Relaxed structures: RhPtO4

In RhPtO4, one O atom in 16 (site 2 of 4) was replaced by N, F or P. All runs used one cell of 24 atoms, in which the atoms and the lattice relaxed.

RhPtO4 (P3m1), relaxed in PBE+D3(BJ) (VASP):
{"group": "P3m1", "cell": {"a": 3.109, "c": 8.528}, "sites": [["O", "1a", 0, 0, 0.3869], ["O", "1a", 0, 0, 0.8938], ["O", "1b", "1/3", "2/3", 0.1063], ["O", "1c", "2/3", "1/3", 0.6129], ["Pt", "1b", "1/3", "2/3", 0.4999], ["Rh", "1c", "2/3", "1/3", 0.0002]]}

N substituting for O (site 2 of 4) in RhPtO4 (P3m1), 1 in 16, relaxed in PBE+D3(BJ) (VASP):
{"group": "P3m1", "cell": {"a": 6.219, "c": 8.53}, "sites": [["N", "1a", 0, 0, 0.5985], ["O", "1a", 0, 0, 0.1075], ["O", "1b", "1/3", "2/3", 0.8947], ["O", "1c", "2/3", "1/3", 0.3839], ["O", "3d", 0.0008, 0.5004, 0.6153], ["O", "3d", 0.1673, 0.3347, 0.3882], ["O", "3d", 0.3321, 0.166, 0.8926], ["O", "3d", 0.5001, 0.0002, 0.1057], ["Pt", "1b", "1/3", "2/3", 0.5015], ["Pt", "3d", 0.3326, 0.1663, 0.5029], ["Rh", "1c", "2/3", "1/3", 0.9994], ["Rh", "3d", 0.1664, 0.3327, 0.0001]]}

F substituting for O (site 2 of 4) in RhPtO4 (P3m1), 1 in 16, relaxed in PBE+D3(BJ) (VASP):
24
Lattice="6.2513 0.0204 -0.0196 -3.108 5.3832 0 -0.026 -0.015 8.4995" pbc="T T T"
Rh 1.534 0.906 0.016
Rh 4.652 0.905 0.009
Rh -0.013 3.587 0.016
Rh 3.095 3.594 -0.007
O -0.029 1.79 0.917
O 3.097 1.806 0.928
O -1.586 4.481 0.9
O 1.547 4.49 0.928
O 3.283 3.703 3.185
O 1.551 0.91 3.296
O 4.69 0.926 3.282
O -0.002 3.6 3.296
Pt 0.007 -0.004 4.246
Pt 3.129 0.025 4.238
Pt -1.565 2.719 4.246
Pt 1.578 2.718 4.198
O 3.129 1.838 5.168
O -1.533 4.511 5.211
O 1.591 4.502 5.168
F -0.227 1.676 5.484
O 1.508 2.678 7.573
O 4.64 2.69 7.612
O -0.042 5.372 7.606
O 3.085 5.385 7.612

P substituting for O (site 2 of 4) in RhPtO4 (P3m1), 1 in 16, relaxed in PBE+D3(BJ) (VASP):
{"group": "P3m1", "cell": {"a": 6.255, "c": 8.598}, "sites": [["O", "1a", 0, 0, 0.1081], ["O", "1b", "1/3", "2/3", 0.9007], ["O", "1c", "2/3", "1/3", 0.3586], ["O", "3d", 0.1669, 0.3339, 0.389], ["O", "3d", 0.3199, 0.16, 0.8905], ["O", "3d", 0.5011, 0.0021, 0.609], ["O", "3d", 0.5024, 0.0048, 0.1036], ["P", "1a", 0, 0, 0.6541], ["Pt", "1b", "1/3", "2/3", 0.4988], ["Pt", "3d", 0.3387, 0.1693, 0.499], ["Rh", "1c", "2/3", "1/3", 0.9942], ["Rh", "3d", 0.166, 0.332, 0.004]]}
